Ni3CuAl2 (P-6m2)

This crystal was derived from Ni3CuIn2 (P-6m2; itself made from Ni2In by substitution) by replacing In by Al.

Our DFT code relaxed the cell in PBE, with our DFT code's soft PAW datasets, plane waves to 420 eV, Gaussian smearing of 0.1 eV. A copy was also relaxed with the machine-learned potential MACE-MPA-0, r2SCAN (our DFT code) and AM05 (VASP).

Computing times, on virtual CPUs of a shared Intel Xeon (Granite Rapids) server
Method | k-points | One run
PBE (our DFT code) | 11×11×8 | 51 s on 1 CPU
AM05 (VASP) | 11×11×8 | not given
r2SCAN (our DFT code) | 11×11×8 | 85 s on 1 CPU
MACE-MPA-0 | n/a | under 1 s on 1 CPU
One run is the wall time to compute the 6-atom cell from scratch, at fixed geometry with those k-points, plus any analysis of its bands, orbitals and charges, which differs between methods.

A machine-learned potential finds that this structure, once disturbed, distorts and gains at least 21 meV per atom. The density of states is a broadened average over interpolated bands, and can be 20% or more from the value at the Fermi level itself. The properties listed below are for a state with no moment on Ni.

Formation energy (eV/atom): PBE gives −0.402, MACE-MPA-0 gives −0.412, r2SCAN gives −0.389, AM05 gives −0.413
Volume per atom (Å³): PBE gives 11.97, MACE-MPA-0 gives 11.91, r2SCAN gives 11.55, AM05 gives 11.50
Bulk modulus (GPa): MACE-MPA-0 gives 158
Density of states at E_F (states/eV per atom): PBE gives 0.49, r2SCAN gives 0.46, AM05 gives 0.47

It has no band gap in PBE, and the states at the Fermi level are mainly Ni d.

At 0 K, MACE-MPA-0 finds it unstable, with imaginary vibration at the zone centre (down to 75i cm⁻¹).

The crystal is hexagonal (P-6m2). Its primitive cell in POSCAR format:
Ni3CuAl2
1.0
4.0593 0 0
-2.0297 3.5155 0
0 0 5.031
Ni Cu Al
3 1 2
Direct
0.6667 0.3333 0.2504
0.6667 0.3333 0.7496
0.3333 0.6667 0.5
0 0 0
0.3333 0.6667 0
0 0 0.5